Relaxed structures: Mg6Pd5Sn

Films of Mg6Pd5Sn were cut with (001) or (010) faces. Each has the bulk's composition, and bare surfaces. Indices refer to the conventional cell of the ordered crystal (Immm). On the cubic axes of the simpler crystal in which Pd and Sn aren't told apart, (001) is of the type {110} and (010) is of the type {100}. The in-plane lattice was held at the bulk's, and all atoms relaxed.

Mg6Pd5Sn (Immm), relaxed in PBEsol:
{"group": "Immm", "cell": {"a": 4.439, "b": 6.697, "c": 13.336}, "sites": [["Mg", "4g", 0, 0.2224, 0], ["Mg", "8l", 0, 0.2649, 0.3256], ["Pd", "2b", 0, 0.5, 0.5], ["Pd", "4i", 0, 0, 0.1693], ["Pd", "4j", 0, 0.5, 0.1579], ["Sn", "2c", 0, 0, 0.5]]}

Mg6Pd5Sn (Immm), relaxed in r2SCAN+D3(BJ)-ATM:
{"group": "Immm", "cell": {"a": 4.445, "b": 6.671, "c": 13.346}, "sites": [["Mg", "4g", 0, 0.2226, 0], ["Mg", "8l", 0, 0.2647, 0.3257], ["Pd", "2b", 0, 0.5, 0.5], ["Pd", "4i", 0, 0, 0.1694], ["Pd", "4j", 0, 0.5, 0.1579], ["Sn", "2c", 0, 0, 0.5]]}

The (001) surface of Mg6Pd5Sn (Immm), 13.3 Å film, relaxed in r2SCAN:
24
Lattice="6.7064 0 0 0 4.4633 0 0 0 24.3197" pbc="T T F"
Mg 1.758 0 6.352
Mg 4.948 0 6.352
Pd 3.353 2.232 6.682
Pd 0 2.232 6.907
Sn 0 0 8.775
Pd 3.353 0 8.765
Mg 1.868 2.232 8.851
Mg 4.838 2.232 8.851
Pd 0 2.232 10.921
Mg 1.782 0 11.134
Mg 4.924 0 11.134
Pd 3.353 2.232 11.101
Pd 0 0 13.219
Mg 1.571 2.232 13.185
Mg 5.135 2.232 13.185
Pd 3.353 0 13.398
Mg 1.485 0 15.469
Mg 5.222 0 15.469
Sn 3.353 2.232 15.544
Pd 0 2.232 15.555
Pd 3.353 0 17.413
Pd 0 0 17.638
Mg 1.595 2.232 17.968
Mg 5.111 2.232 17.968

The (001) surface of Mg6Pd5Sn (Immm), 13.3 Å film, relaxed in PBEsol:
24
Lattice="6.6964 0 0 0 4.4388 0 0 0 24.3197" pbc="T T F"
Mg 1.762 0 6.362
Mg 4.935 0 6.362
Pd 3.348 2.219 6.72
Pd 0 2.219 6.934
Sn 0 0 8.778
Pd 3.348 0 8.777
Mg 1.864 2.219 8.876
Mg 4.832 2.219 8.876
Pd 0 2.219 10.932
Mg 1.778 0 11.136
Mg 4.918 0 11.136
Pd 3.348 2.219 11.113
Pd 0 0 13.207
Mg 1.57 2.219 13.183
Mg 5.126 2.219 13.183
Pd 3.348 0 13.388
Mg 1.484 0 15.444
Mg 5.213 0 15.444
Pd 0 2.219 15.543
Sn 3.348 2.219 15.541
Pd 3.348 0 17.386
Pd 0 0 17.6
Mg 1.586 2.219 17.957
Mg 5.11 2.219 17.957

The (001) surface of Mg6Pd5Sn (Immm), 13.3 Å film, relaxed in r2SCAN+D3(BJ)-ATM:
24
Lattice="6.6709 0 0 0 4.4444 0 0 0 24.3197" pbc="T T F"
Mg 1.744 0 6.365
Mg 4.927 0 6.365
Pd 3.335 2.222 6.698
Pd 0 2.222 6.917
Sn 0 0 8.789
Pd 3.335 0 8.779
Mg 1.856 2.222 8.863
Mg 4.815 2.222 8.863
Pd 0 2.222 10.928
Mg 1.771 0 11.137
Mg 4.9 0 11.137
Pd 3.335 2.222 11.106
Pd 0 0 13.214
Mg 1.565 2.222 13.183
Mg 5.106 2.222 13.183
Pd 3.335 0 13.392
Mg 1.48 0 15.457
Mg 5.191 0 15.457
Pd 0 2.222 15.541
Sn 3.335 2.222 15.531
Pd 3.335 0 17.403
Pd 0 0 17.621
Mg 1.592 2.222 17.955
Mg 5.079 2.222 17.955

The (010) surface of Mg6Pd5Sn (Immm), 10.0 Å film, relaxed in r2SCAN:
36
Lattice="13.4013 0 0 0 4.4633 0 0 0 22.8458" pbc="T T F"
Mg 6.701 2.232 6.571
Mg 4.255 0 6.719
Mg 9.146 0 6.719
Sn 0 2.232 7.902
Pd 6.701 0 7.964
Pd 4.449 2.232 8.096
Pd 8.953 2.232 8.096
Pd 2.045 0 8.252
Pd 11.356 0 8.252
Mg 6.701 2.232 9.561
Mg 4.354 0 9.704
Mg 9.048 0 9.704
Mg 2.311 2.232 9.822
Mg 11.091 2.232 9.822
Mg 0 0 9.928
Pd 2.239 0 11.423
Sn 6.701 0 11.423
Pd 11.163 0 11.423
Pd 0 2.232 11.423
Pd 4.572 2.232 11.423
Pd 8.829 2.232 11.423
Mg 0 0 12.918
Mg 2.311 2.232 13.024
Mg 11.091 2.232 13.024
Mg 4.354 0 13.142
Mg 9.048 0 13.142
Mg 6.701 2.232 13.285
Pd 2.045 0 14.594
Pd 11.356 0 14.594
Pd 4.449 2.232 14.75
Pd 8.953 2.232 14.75
Pd 6.701 0 14.882
Sn 0 2.232 14.944
Mg 4.255 0 16.126
Mg 9.146 0 16.126
Mg 6.701 2.232 16.275

The (010) surface of Mg6Pd5Sn (Immm), 10.0 Å film, relaxed in PBEsol:
36
Lattice="13.336 0 0 0 4.4388 0 0 0 22.8458" pbc="T T F"
Mg 6.668 2.219 6.572
Mg 4.219 0 6.716
Mg 9.117 0 6.716
Sn 0 2.219 7.888
Pd 6.668 0 7.984
Pd 4.42 2.219 8.106
Pd 8.916 2.219 8.106
Pd 2.021 0 8.251
Pd 11.315 0 8.251
Mg 6.668 2.219 9.563
Mg 4.331 0 9.701
Mg 9.005 0 9.701
Mg 2.294 2.219 9.827
Mg 11.042 2.219 9.827
Mg 0 0 9.933
Pd 2.229 0 11.423
Sn 6.668 0 11.423
Pd 11.107 0 11.423
Pd 0 2.219 11.423
Pd 4.55 2.219 11.423
Pd 8.786 2.219 11.423
Mg 0 0 12.912
Mg 2.294 2.219 13.019
Mg 11.042 2.219 13.019
Mg 4.331 0 13.144
Mg 9.005 0 13.144
Mg 6.668 2.219 13.283
Pd 2.021 0 14.595
Pd 11.315 0 14.595
Pd 4.42 2.219 14.74
Pd 8.916 2.219 14.74
Pd 6.668 0 14.862
Sn 0 2.219 14.958
Mg 4.219 0 16.13
Mg 9.117 0 16.13
Mg 6.668 2.219 16.273

The (010) surface of Mg6Pd5Sn (Immm), 10.0 Å film, relaxed in r2SCAN+D3(BJ)-ATM:
36
Lattice="13.347 0 0 0 4.4444 0 0 0 22.8458" pbc="T T F"
Mg 6.673 2.222 6.584
Mg 4.238 0 6.726
Mg 9.109 0 6.726
Sn 0 2.222 7.909
Pd 6.673 0 7.985
Pd 4.424 2.222 8.109
Pd 8.923 2.222 8.109
Pd 2.035 0 8.256
Pd 11.312 0 8.256
Mg 6.673 2.222 9.57
Mg 4.337 0 9.709
Mg 9.01 0 9.709
Mg 2.298 2.222 9.831
Mg 11.049 2.222 9.831
Mg 0 0 9.933
Pd 2.231 0 11.423
Sn 6.673 0 11.423
Pd 11.116 0 11.423
Pd 0 2.222 11.423
Pd 4.552 2.222 11.423
Pd 8.795 2.222 11.423
Mg 0 0 12.913
Mg 2.298 2.222 13.015
Mg 11.049 2.222 13.015
Mg 4.337 0 13.136
Mg 9.01 0 13.136
Mg 6.673 2.222 13.276
Pd 2.035 0 14.59
Pd 11.312 0 14.59
Pd 4.424 2.222 14.737
Pd 8.923 2.222 14.737
Pd 6.673 0 14.861
Sn 0 2.222 14.937
Mg 4.238 0 16.12
Mg 9.109 0 16.12
Mg 6.673 2.222 16.262
